SrVNO2 (P4mm)

SrVNO2 was built from SrNbNO2 (I4cm) by replacing Nb by V.

Structure relaxed by r2SCAN in our DFT code. Relaxed separately: the hybrid HSE06 (our DFT code) and PBEsol (our DFT code).

Computing times, on virtual CPUs of a shared AMD EPYC server
Method | k-points | One run
r2SCAN (our DFT code) | 6×6×6 | 34 s on 1 CPU
PBEsol (our DFT code) | 6×6×6 | 25 s on 1 CPU
MGGAC (VASP) | 6×6×6 | not given
mBJ (VASP) | 6×6×6 | not given
DD-RSH-CAM (our DFT code) | 4×4×4 | 62 s on 1 CPU
HSE06 (our DFT code) | 3×3×3 | 39 s on 1 CPU
PBEsol+DMFT (w2dynamics) | 12×12×10 | not given
One run is the wall time to compute the 10-atom cell from scratch, at fixed geometry with those k-points, plus any analysis of its bands, orbitals and charges, which differs between methods. One run of DD-RSH-CAM (our DFT code) leaves out the run for its permittivity. Semilocal runs correct the energies, forces and stresses of HSE06 (our DFT code) for a coarse k-mesh, and a single run's time leaves them out. DMFT's k-points and times are for primitive cells, which can have fewer atoms, and one run covers its bands and all the iterations of its loop.

For the thermal conductivity, force constants were fitted to randomly displaced supercells, with k-meshes of their own, for the phonons' Boltzmann equation with three-phonon, four-phonon and isotope scattering. The crystal is perfect, ordered and at its 0 K volume, and conduction and scattering by electrons are left out. With r2SCAN or PBEsol, half of about 90 measured crystals came within a fifth and nine in ten within a factor of 2, not counting the softest and most anharmonic, for which no value is given. Heat that tunnels between modes is added, by Wigner's formula. A learned potential lacks long-range dipole forces, and is typically 10 to 25% from DFT. The HSE06 k-mesh is coarse, which can put its gap about 0.05 eV off.

Tetragonal, P4mm (No. 99), with a = 3.731 Å, c = 4.491 Å
N 1a (0, 0, 0.907)
O 2c (0, 1/2, 0.445)
Sr 1b (1/2, 1/2, 0.053)
V 1a (0, 0, 0.544)

Property | Method and value
Band gap (eV) | r2SCAN gives 1.17, HSE06 gives 2.42, PBEsol gives 0.83
Formation energy (eV/atom) | r2SCAN gives −2.378, HSE06 gives −2.213, PBEsol gives −2.216
Volume per atom (Å³) | r2SCAN gives 12.50, HSE06 gives 12.55, PBEsol gives 12.20
Mean lattice thermal conductivity at 300 K (W/(m K)) | r2SCAN gives 7.41

In r2SCAN the valence edge is mainly O p; the conduction edge is mainly V d. The hybrid DD-RSH-CAM in our DFT code disagrees on the band gap, giving 3.44 eV. Dynamical mean-field theory (PBEsol+DMFT in w2dynamics; U = 5.8 eV and J = 0.64 eV on V d; a static U of 6 eV on N p and 8 eV on O p) describes the paramagnet at 600 K. Such results depend on U and J, and a gap is typically 0.6 eV off. The paramagnet is an insulator, whose states are 14% V d just below the gap and 90% just above. It has a gap of about 1.8 eV and no large unscreened d moment.

At 0 K, r2SCAN finds no imaginary vibration at the zone centre, though PBEsol in the program VASP finds almost no stiffness against one strain.